Co2PtFe8 (C2/m)

Co2PtFe8 was modelled from Co2PtNi8 (C2/m) by replacing Ni by Fe.

The geometry is from r2SCAN (VASP, 500 eV cutoff) under symmetry constraints. Single-point runs followed with optPBE-vdW (VASP). Values from PBEsol (VASP) and the machine-learned potential MACE-MPA-0 follow a separate relaxation.

Computing times, on virtual CPUs of a shared Intel Xeon server
Method | k-points | One run
r2SCAN (VASP) | 9×6×9 | not given
PBEsol (VASP) | 9×6×9 | not given
optPBE-vdW (VASP) | 9×6×9 | not given
MACE-MPA-0 | n/a | under 1 s on 1 CPU
PBEsol+DMFT (w2dynamics) | 8×8×6 | 13 min on 16 CPUs
One run is the wall time to compute the 11-atom cell from scratch, at fixed geometry with those k-points, plus any analysis of its bands, orbitals and charges, which differs between methods. DMFT's k-points and times are for primitive cells, which can have fewer atoms, and one run covers its bands and all the iterations of its loop.

The cell's proportions changed by 42% as it relaxed. r2SCAN tends to overstate a metal's moments. optPBE-vdW is a nonlocal van der Waals functional whose exchange was fitted to molecular dimers. The density of states is a broadened average over interpolated bands, and can be 20% or more from the value at the Fermi level itself. The spins were started parallel, and another order may lie lower.

data_Co2PtFe8
_symmetry_space_group_name_H-M 'C2/m'
_symmetry_Int_Tables_number 12
_cell_length_a 11.936
_cell_length_b 4.079
_cell_length_c 6.314
_cell_angle_alpha 90
_cell_angle_beta 120.36
_cell_angle_gamma 90
loop_
_atom_site_label
_atom_site_fract_x
_atom_site_fract_y
_atom_site_fract_z
Co1 0.2731 0 0.3639
Fe1 0.0931 0 0.4644
Fe2 0.815 0 0.0894
Fe3 0.6445 0 0.1951
Fe4 0.4526 0 0.2745
Pt1 0 0 0

Property | r2SCAN | PBEsol | MACE-MPA-0 | optPBE-vdW
Formation energy (eV/atom) | −0.167 | −0.023 | −0.036 | n/a
Spin moment per atom (μB) | 2.43 | 2.26 | n/a | 2.27
Volume per atom (Å³) | 12.06 | 11.58 | 12.27 | n/a
Bulk modulus (GPa) | n/a | n/a | 207 | n/a
Density of states within 0.4 eV of E_F (states/eV per atom) | 0.45 | 0.75 | n/a | 0.75

It has no band gap in r2SCAN, and the states at the Fermi level are mainly Fe d. Dynamical mean-field theory (PBEsol+DMFT in w2dynamics; U = 7.3 eV and J = 0.88 eV on Co d; U = 6.6 eV and J = 0.82 eV on Fe d) describes the paramagnet at 600 K. Such results depend on U and J. The paramagnet is a bad metal, in which d electrons of Fe scatter too strongly to form quasiparticles, so it has no mass enhancement. It has unscreened d moments of up to 2.4 μB.

At 0 K, MACE-MPA-0 finds no imaginary vibration in a supercell of 22 atoms.